Relaxed structures: Ti5Ir6Zn

Films of Ti5Ir6Zn with (001) faces were cut to different thicknesses. Each has the bulk's composition, and bare surfaces. Indices refer to the conventional cell of the ordered crystal (Immm). On the tetragonal axes of the simpler crystal in which Ti and Zn aren't told apart, (001) is of the type {110}. The in-plane lattice was held at the bulk's, and all atoms relaxed.

Ti5Ir6Zn (Immm), relaxed in PBEsol:
{"group": "Immm", "cell": {"a": 4.118, "b": 6.796, "c": 12.34}, "sites": [["Ir", "4h", 0, 0.2479, 0.5], ["Ir", "8l", 0, 0.2519, 0.168], ["Ti", "2a", 0, 0, 0], ["Ti", "4i", 0, 0, 0.3365], ["Ti", "4j", 0, 0.5, 0.3365], ["Zn", "2d", 0, 0.5, 0]]}

Ti5Ir6Zn (Immm), relaxed in r2SCAN+D3(BJ)-ATM:
{"group": "Immm", "cell": {"a": 4.14, "b": 6.799, "c": 12.397}, "sites": [["Ir", "4h", 0, 0.2468, 0.5], ["Ir", "8l", 0, 0.2528, 0.1682], ["Ti", "2a", 0, 0, 0], ["Ti", "4i", 0, 0, 0.336], ["Ti", "4j", 0, 0.5, 0.3371], ["Zn", "2d", 0, 0.5, 0]]}

The (001) surface of Ti5Ir6Zn (Immm), 6.2 Å film, relaxed in r2SCAN:
12
Lattice="6.816 0 0 0 4.1485 0 0 0 17.1464" pbc="T T F"
Ti 3.408 0 6.306
Ti 0 0 6.592
Ir 1.761 2.074 6.609
Ir 5.055 2.074 6.609
Ir 1.833 0 8.573
Ir 4.983 0 8.573
Zn 0 2.074 8.573
Ti 3.408 2.074 8.573
Ir 1.761 2.074 10.538
Ir 5.055 2.074 10.538
Ti 0 0 10.555
Ti 3.408 0 10.84

The (001) surface of Ti5Ir6Zn (Immm), 6.2 Å film, relaxed in PBEsol:
12
Lattice="6.7964 0 0 0 4.118 0 0 0 17.1464" pbc="T T F"
Ti 3.398 0 6.328
Ti 0 0 6.607
Ir 1.752 2.059 6.621
Ir 5.044 2.059 6.621
Ir 1.826 0 8.573
Ir 4.97 0 8.573
Zn 0 2.059 8.573
Ti 3.398 2.059 8.573
Ti 0 0 10.54
Ir 1.752 2.059 10.525
Ir 5.044 2.059 10.525
Ti 3.398 0 10.818

The (001) surface of Ti5Ir6Zn (Immm), 6.2 Å film, relaxed in r2SCAN+D3(BJ)-ATM:
12
Lattice="6.7985 0 0 0 4.1401 0 0 0 17.1464" pbc="T T F"
Ti 3.399 0 6.308
Ti 0 0 6.591
Ir 1.755 2.07 6.61
Ir 5.044 2.07 6.61
Ir 1.826 0 8.573
Ir 4.973 0 8.573
Zn 0 2.07 8.573
Ti 3.399 2.07 8.573
Ir 1.755 2.07 10.537
Ir 5.044 2.07 10.537
Ti 0 0 10.555
Ti 3.399 0 10.838

The (001) surface of Ti5Ir6Zn (Immm), 12.3 Å film, relaxed in r2SCAN:
24
Lattice="6.816 0 0 0 4.1485 0 0 0 23.3166" pbc="T T F"
Ti 3.408 0 6.198
Ti 0 0 6.56
Ir 1.761 2.074 6.589
Ir 5.055 2.074 6.589
Ti 3.408 2.074 8.464
Ir 1.829 0 8.584
Ir 4.987 0 8.584
Zn 0 2.074 8.55
Ti 0 0 10.454
Ti 3.408 0 10.68
Ir 1.766 2.074 10.657
Ir 5.05 2.074 10.657
Ti 0 2.074 12.637
Ir 1.642 0 12.659
Ir 5.174 0 12.659
Ti 3.408 2.074 12.863
Ir 1.579 2.074 14.732
Ir 5.237 2.074 14.732
Zn 3.408 0 14.766
Ti 0 0 14.853
Ir 1.647 0 16.727
Ir 5.169 0 16.727
Ti 3.408 2.074 16.756
Ti 0 2.074 17.119

The (001) surface of Ti5Ir6Zn (Immm), 12.3 Å film, relaxed in PBEsol:
24
Lattice="6.7964 0 0 0 4.118 0 0 0 23.3166" pbc="T T F"
Ti 3.398 0 6.253
Ti 0 0 6.603
Ir 1.752 2.059 6.624
Ir 5.044 2.059 6.624
Ti 3.398 2.059 8.494
Ir 1.82 0 8.599
Ir 4.976 0 8.599
Zn 0 2.059 8.578
Ti 0 0 10.471
Ti 3.398 0 10.686
Ir 1.752 2.059 10.659
Ir 5.044 2.059 10.659
Ti 0 2.059 12.63
Ir 1.646 0 12.657
Ir 5.15 0 12.657
Ti 3.398 2.059 12.846
Zn 3.398 0 14.739
Ir 1.578 2.059 14.718
Ir 5.218 2.059 14.718
Ti 0 0 14.822
Ir 1.646 0 16.692
Ir 5.15 0 16.692
Ti 3.398 2.059 16.714
Ti 0 2.059 17.064

The (001) surface of Ti5Ir6Zn (Immm), 12.3 Å film, relaxed in r2SCAN+D3(BJ)-ATM:
24
Lattice="6.7985 0 0 0 4.1401 0 0 0 23.3166" pbc="T T F"
Ti 3.399 0 6.205
Ti 0 0 6.564
Ir 1.755 2.07 6.597
Ir 5.044 2.07 6.597
Ti 3.399 2.07 8.472
Ir 1.823 0 8.59
Ir 4.976 0 8.59
Zn 0 2.07 8.558
Ti 0 0 10.458
Ti 3.399 0 10.682
Ir 1.76 2.07 10.659
Ir 5.039 2.07 10.659
Ti 0 2.07 12.635
Ir 1.639 0 12.658
Ir 5.159 0 12.658
Ti 3.399 2.07 12.859
Ir 1.576 2.07 14.727
Ir 5.222 2.07 14.727
Ti 0 0 14.845
Zn 3.399 0 14.759
Ir 1.644 0 16.719
Ir 5.154 0 16.719
Ti 3.399 2.07 16.752
Ti 0 2.07 17.112

The (001) surface of Ti5Ir6Zn (Immm), 18.5 Å film, relaxed in r2SCAN:
36
Lattice="6.816 0 0 0 4.1485 0 0 0 29.4867" pbc="T T F"
Ti 3.408 0 6.175
Ti 0 0 6.54
Ir 1.755 2.074 6.568
Ir 5.061 2.074 6.568
Ti 3.408 2.074 8.43
Zn 0 2.074 8.542
Ir 1.824 0 8.563
Ir 4.992 0 8.563
Ti 0 0 10.45
Ti 3.408 0 10.634
Ir 1.785 2.074 10.646
Ir 5.031 2.074 10.646
Ti 0 2.074 12.572
Ir 1.679 0 12.659
Ir 5.137 0 12.659
Ti 3.408 2.074 12.832
Ti 0 0 14.743
Zn 3.408 0 14.743
Ir 1.59 2.074 14.743
Ir 5.226 2.074 14.743
Ti 3.408 2.074 16.655
Ir 1.679 0 16.828
Ir 5.137 0 16.828
Ti 0 2.074 16.914
Ir 1.785 2.074 18.841
Ir 5.031 2.074 18.841
Ti 3.408 0 18.853
Ti 0 0 19.037
Ir 1.824 0 20.923
Ir 4.992 0 20.923
Zn 0 2.074 20.945
Ti 3.408 2.074 21.057
Ti 0 0 22.947
Ir 1.755 2.074 22.918
Ir 5.061 2.074 22.918
Ti 3.408 0 23.312

The (001) surface of Ti5Ir6Zn (Immm), 18.5 Å film, relaxed in PBEsol:
36
Lattice="6.7964 0 0 0 4.118 0 0 0 29.4867" pbc="T T F"
Ti 3.398 0 6.262
Ti 0 0 6.601
Ir 1.749 2.059 6.625
Ir 5.047 2.059 6.625
Ti 3.398 2.059 8.488
Ir 1.806 0 8.597
Ir 4.991 0 8.597
Zn 0 2.059 8.595
Ti 0 0 10.514
Ti 3.398 0 10.66
Ir 1.771 2.059 10.662
Ir 5.026 2.059 10.662
Ti 0 2.059 12.615
Ir 1.691 0 12.675
Ir 5.105 0 12.675
Ti 3.398 2.059 12.826
Ti 0 0 14.743
Zn 3.398 0 14.743
Ir 1.616 2.059 14.743
Ir 5.181 2.059 14.743
Ti 3.398 2.059 16.661
Ir 1.691 0 16.812
Ir 5.105 0 16.812
Ti 0 2.059 16.872
Ti 3.398 0 18.827
Ir 1.771 2.059 18.825
Ir 5.026 2.059 18.825
Ti 0 0 18.973
Ir 1.806 0 20.89
Ir 4.991 0 20.89
Zn 0 2.059 20.892
Ti 3.398 2.059 20.999
Ti 0 0 22.886
Ir 1.749 2.059 22.862
Ir 5.047 2.059 22.862
Ti 3.398 0 23.225

The (001) surface of Ti5Ir6Zn (Immm), 18.5 Å film, relaxed in r2SCAN+D3(BJ)-ATM:
36
Lattice="6.7985 0 0 0 4.1401 0 0 0 29.4867" pbc="T T F"
Ti 3.399 0 6.19
Ti 0 0 6.551
Ir 1.748 2.07 6.584
Ir 5.051 2.07 6.584
Ti 3.399 2.07 8.444
Ir 1.815 0 8.576
Ir 4.983 0 8.576
Zn 0 2.07 8.56
Ti 0 0 10.465
Ti 3.399 0 10.642
Ir 1.781 2.07 10.654
Ir 5.017 2.07 10.654
Ti 0 2.07 12.579
Ir 1.679 0 12.664
Ir 5.119 0 12.664
Ti 3.399 2.07 12.834
Ti 0 0 14.743
Zn 3.399 0 14.743
Ir 1.59 2.07 14.743
Ir 5.209 2.07 14.743
Ti 3.399 2.07 16.652
Ir 1.679 0 16.823
Ir 5.119 0 16.823
Ti 0 2.07 16.908
Ti 3.399 0 18.845
Ir 1.781 2.07 18.833
Ir 5.017 2.07 18.833
Ti 0 0 19.021
Ir 1.815 0 20.91
Ir 4.983 0 20.91
Zn 0 2.07 20.927
Ti 3.399 2.07 21.042
Ti 0 0 22.935
Ir 1.748 2.07 22.903
Ir 5.051 2.07 22.903
Ti 3.399 0 23.296
